Relaxed structures: Cd3Hg2SeTe4

In Cd3Hg2SeTe4, one Te atom in 16 (next to 1 Cd and 3 Hg) was replaced by Cl or As. All runs used one cell of 40 atoms, in which the atoms and the lattice relaxed.

Cd3Hg2SeTe4 (R3m), relaxed in r2SCAN (our DFT code):
{"group": "R3m", "cell": {"a": 4.586, "c": 56.029}, "sites": [["Cd", "3a", 0, 0, 0.0031], ["Cd", "3a", 0, 0, 0.3968], ["Cd", "3a", 0, 0, 0.7983], ["Hg", "3a", 0, 0, 0.2001], ["Hg", "3a", 0, 0, 0.6017], ["Se", "3a", 0, 0, 0.0506], ["Te", "3a", 0, 0, 0.2506], ["Te", "3a", 0, 0, 0.4475], ["Te", "3a", 0, 0, 0.6524], ["Te", "3a", 0, 0, 0.8489]]}

Cd3Hg2SeTe4 (R3m), relaxed in PBEsol (our DFT code):
{"group": "R3m", "cell": {"a": 4.543, "c": 55.485}, "sites": [["Cd", "3a", 0, 0, 0.0031], ["Cd", "3a", 0, 0, 0.3968], ["Cd", "3a", 0, 0, 0.7983], ["Hg", "3a", 0, 0, 0.2], ["Hg", "3a", 0, 0, 0.6017], ["Se", "3a", 0, 0, 0.0507], ["Te", "3a", 0, 0, 0.2506], ["Te", "3a", 0, 0, 0.4476], ["Te", "3a", 0, 0, 0.6523], ["Te", "3a", 0, 0, 0.8489]]}

Cd3Hg2SeTe4 (R3m), relaxed in BEEF-vdW (VASP):
{"group": "R3m", "cell": {"a": 4.686, "c": 57.266}, "sites": [["Cd", "3a", 0, 0, 0.2019], ["Cd", "3a", 0, 0, 0.6031], ["Cd", "3a", 0, 0, 0.9968], ["Hg", "3a", 0, 0, 0.3981], ["Hg", "3a", 0, 0, 0.8001], ["Se", "3a", 0, 0, 0.9494], ["Te", "3a", 0, 0, 0.1514], ["Te", "3a", 0, 0, 0.3473], ["Te", "3a", 0, 0, 0.5525], ["Te", "3a", 0, 0, 0.7495]]}

Cd3Hg2SeTe4 (R3m), relaxed in HSE06 (our DFT code):
{"group": "R3m", "cell": {"a": 4.585, "c": 56.062}, "sites": [["Cd", "3a", 0, 0, 0.2015], ["Cd", "3a", 0, 0, 0.6031], ["Cd", "3a", 0, 0, 0.9971], ["Hg", "3a", 0, 0, 0.3985], ["Hg", "3a", 0, 0, 0.7999], ["Se", "3a", 0, 0, 0.9495], ["Te", "3a", 0, 0, 0.1508], ["Te", "3a", 0, 0, 0.3479], ["Te", "3a", 0, 0, 0.5523], ["Te", "3a", 0, 0, 0.7494]]}

Cl substituting for Te (next to 1 Cd and 3 Hg) in Cd3Hg2SeTe4 (R3m), 1 in 16, relaxed in r2SCAN (our DFT code):
{"group": "R3m", "cell": {"a": 9.182, "c": 56.167}, "sites": [["Cd", "3a", 0, 0, 0.2], ["Cd", "3a", 0, 0, 0.6039], ["Cd", "3a", 0, 0, 0.9957], ["Cd", "9b", 0.0023, 0.5012, 0.9968], ["Cd", "9b", 0.1671, 0.3342, 0.5362], ["Cd", "9b", 0.1677, 0.3354, 0.9367], ["Cl", "3a", 0, 0, 0.1542], ["Hg", "3a", 0, 0, 0.3993], ["Hg", "3a", 0, 0, 0.797], ["Hg", "9b", 0.1681, 0.3361, 0.7307], ["Hg", "9b", 0.1796, 0.3592, 0.133], ["Se", "3a", 0, 0, 0.9484], ["Se", "9b", 0.0002, 0.5001, 0.9494], ["Te", "3a", 0, 0, 0.3483], ["Te", "3a", 0, 0, 0.5529], ["Te", "3a", 0, 0, 0.7477], ["Te", "9b", 0.004, 0.502, 0.7499], ["Te", "9b", 0.1672, 0.3344, 0.6804], ["Te", "9b", 0.1688, 0.3375, 0.8856], ["Te", "9b", 0.1715, 0.3429, 0.4855]]}

Cl substituting for Te (next to 1 Cd and 3 Hg) in Cd3Hg2SeTe4 (R3m), 1 in 16, relaxed in PBEsol (our DFT code):
{"group": "R3m", "cell": {"a": 9.091, "c": 55.556}, "sites": [["Cd", "3a", 0, 0, 0.3003], ["Cd", "3a", 0, 0, 0.5043], ["Cd", "3a", 0, 0, 0.896], ["Cd", "9b", 0.0009, 0.5004, 0.2971], ["Cd", "9b", 0.0022, 0.5011, 0.8966], ["Cd", "9b", 0.168, 0.336, 0.8365], ["Cl", "3a", 0, 0, 0.3466], ["Hg", "3a", 0, 0, 0.1004], ["Hg", "3a", 0, 0, 0.7027], ["Hg", "9b", 0.0024, 0.5012, 0.1026], ["Hg", "9b", 0.0223, 0.5112, 0.7001], ["Se", "3a", 0, 0, 0.5518], ["Se", "9b", 0.1668, 0.3337, 0.884], ["Te", "3a", 0, 0, 0.1514], ["Te", "3a", 0, 0, 0.7522], ["Te", "3a", 0, 0, 0.9471], ["Te", "9b", 0.0011, 0.5006, 0.1529], ["Te", "9b", 0.0047, 0.5023, 0.9478], ["Te", "9b", 0.0093, 0.5046, 0.3479], ["Te", "9b", 0.1688, 0.3377, 0.0834]]}

Cl substituting for Te (next to 1 Cd and 3 Hg) in Cd3Hg2SeTe4 (R3m), 1 in 16, relaxed in BEEF-vdW (VASP):
{"group": "R3m", "cell": {"a": 9.384, "c": 57.488}, "sites": [["Cd", "3a", 0, 0, 0.2005], ["Cd", "3a", 0, 0, 0.6038], ["Cd", "3a", 0, 0, 0.9956], ["Cd", "9b", 0.0026, 0.5013, 0.9967], ["Cd", "9b", 0.167, 0.334, 0.5367], ["Cd", "9b", 0.1677, 0.3355, 0.9366], ["Cl", "3a", 0, 0, 0.155], ["Hg", "3a", 0, 0, 0.3991], ["Hg", "3a", 0, 0, 0.7966], ["Hg", "9b", 0.1679, 0.3358, 0.7303], ["Hg", "9b", 0.1831, 0.3662, 0.1328], ["Se", "3a", 0, 0, 0.9484], ["Se", "9b", 0.0004, 0.5002, 0.9494], ["Te", "3a", 0, 0, 0.3482], ["Te", "3a", 0, 0, 0.553], ["Te", "3a", 0, 0, 0.7475], ["Te", "9b", 0.0043, 0.5022, 0.7498], ["Te", "9b", 0.1673, 0.3346, 0.68], ["Te", "9b", 0.1686, 0.3372, 0.8857], ["Te", "9b", 0.1722, 0.3444, 0.486]]}

Cl substituting for Te (next to 1 Cd and 3 Hg) in Cd3Hg2SeTe4 (R3m), 1 in 16, relaxed in HSE06 (our DFT code):
{"group": "R3m", "cell": {"a": 9.188, "c": 56.184}, "sites": [["Cd", "3a", 0, 0, 0.2004], ["Cd", "3a", 0, 0, 0.6036], ["Cd", "3a", 0, 0, 0.9962], ["Cd", "9b", 0.0014, 0.5007, 0.9968], ["Cd", "9b", 0.1671, 0.3341, 0.5359], ["Cd", "9b", 0.1674, 0.3348, 0.9366], ["Cl", "3a", 0, 0, 0.1545], ["Hg", "3a", 0, 0, 0.3989], ["Hg", "3a", 0, 0, 0.7976], ["Hg", "9b", 0.1677, 0.3353, 0.7311], ["Hg", "9b", 0.1783, 0.3566, 0.1329], ["Se", "3a", 0, 0, 0.9488], ["Se", "9b", 0, 0.5, 0.9494], ["Te", "3a", 0, 0, 0.3481], ["Te", "3a", 0, 0, 0.5525], ["Te", "3a", 0, 0, 0.7481], ["Te", "9b", 0.0031, 0.5016, 0.7497], ["Te", "9b", 0.167, 0.334, 0.6808], ["Te", "9b", 0.1682, 0.3364, 0.8855], ["Te", "9b", 0.1706, 0.3413, 0.485]]}

As substituting for Te (next to 1 Cd and 3 Hg) in Cd3Hg2SeTe4 (R3m), 1 in 16, spin-polarized, relaxed in r2SCAN (our DFT code):
{"group": "R3m", "cell": {"a": 9.111, "c": 56.019}, "sites": [["As", "3a", 0, 0, 0.653], ["Cd", "3a", 0, 0, 0.1027], ["Cd", "3a", 0, 0, 0.4967], ["Cd", "3a", 0, 0, 0.6999], ["Cd", "9b", 0.0003, 0.5002, 0.1025], ["Cd", "9b", 0.0011, 0.5005, 0.4966], ["Cd", "9b", 0.1668, 0.3335, 0.0338], ["Hg", "3a", 0, 0, 0.3029], ["Hg", "3a", 0, 0, 0.8992], ["Hg", "9b", 0.0025, 0.5012, 0.8983], ["Hg", "9b", 0.0359, 0.518, 0.3011], ["Se", "3a", 0, 0, 0.4493], ["Se", "9b", 0.0004, 0.5002, 0.4492], ["Te", "3a", 0, 0, 0.0521], ["Te", "3a", 0, 0, 0.2509], ["Te", "3a", 0, 0, 0.8484], ["Te", "9b", 0.0004, 0.5002, 0.8478], ["Te", "9b", 0.0016, 0.5008, 0.2503], ["Te", "9b", 0.0086, 0.5043, 0.65], ["Te", "9b", 0.1669, 0.3338, 0.3852]]}

As substituting for Te (next to 1 Cd and 3 Hg) in Cd3Hg2SeTe4 (R3m), 1 in 16, spin-polarized, relaxed in PBEsol (our DFT code):
{"group": "R3m", "cell": {"a": 9.026, "c": 55.486}, "sites": [["As", "3a", 0, 0, 0.6527], ["Cd", "3a", 0, 0, 0.1027], ["Cd", "3a", 0, 0, 0.4967], ["Cd", "3a", 0, 0, 0.6995], ["Cd", "9b", 0.0002, 0.5001, 0.1026], ["Cd", "9b", 0.0006, 0.5003, 0.4966], ["Cd", "9b", 0.1671, 0.3342, 0.034], ["Hg", "3a", 0, 0, 0.302], ["Hg", "3a", 0, 0, 0.8989], ["Hg", "9b", 0.0006, 0.5003, 0.8984], ["Hg", "9b", 0.0322, 0.5161, 0.3013], ["Se", "3a", 0, 0, 0.4492], ["Se", "9b", 0.0002, 0.5001, 0.4492], ["Te", "3a", 0, 0, 0.052], ["Te", "3a", 0, 0, 0.2506], ["Te", "3a", 0, 0, 0.8483], ["Te", "9b", 0.0002, 0.5001, 0.8479], ["Te", "9b", 0.0009, 0.5004, 0.2505], ["Te", "9b", 0.0076, 0.5038, 0.6502], ["Te", "9b", 0.1673, 0.3346, 0.3852]]}

As substituting for Te (next to 1 Cd and 3 Hg) in Cd3Hg2SeTe4 (R3m), 1 in 16, spin-polarized, relaxed in BEEF-vdW (VASP):
{"group": "R3m", "cell": {"a": 9.312, "c": 57.258}, "sites": [["As", "3a", 0, 0, 0.8465], ["Cd", "3a", 0, 0, 0.0033], ["Cd", "3a", 0, 0, 0.3973], ["Cd", "3a", 0, 0, 0.7994], ["Cd", "9b", 0.1668, 0.3337, 0.1326], ["Cd", "9b", 0.1669, 0.3338, 0.7309], ["Cd", "9b", 0.1673, 0.3345, 0.3369], ["Hg", "3a", 0, 0, 0.1962], ["Hg", "3a", 0, 0, 0.6011], ["Hg", "9b", 0.1689, 0.3378, 0.9353], ["Hg", "9b", 0.185, 0.3701, 0.5324], ["Se", "3a", 0, 0, 0.0507], ["Se", "9b", 0.1669, 0.3338, 0.3842], ["Te", "3a", 0, 0, 0.2487], ["Te", "3a", 0, 0, 0.4478], ["Te", "3a", 0, 0, 0.652], ["Te", "9b", 0.1668, 0.3336, 0.7814], ["Te", "9b", 0.167, 0.3339, 0.9859], ["Te", "9b", 0.1677, 0.3354, 0.5832], ["Te", "9b", 0.1714, 0.3428, 0.1829]]}
